Relaxed structures: MnS

In MnS, every Mn atom was replaced by Ti, Sn, La or Pb. Each began in the structure of MnS, and the atoms and the lattice relaxed within its symmetry.

TiS (Fm-3m), unstable to distortion according to a learned potential, relaxed in PBEsol (VASP):
{"group": "Fm-3m", "cell": {"a": 4.902}, "sites": [["S", "4b", 0, 0, 0.5], ["Ti", "4a", 0, 0, 0]]}

TiS (R-3m), held on the lattice of MnS, relaxed in PBEsol (VASP):
{"group": "R-3m", "cell": {"a": 3.573, "c": 8.652}, "sites": [["S", "3b", 0, 0, 0.5], ["Ti", "3a", 0, 0, 0]]}
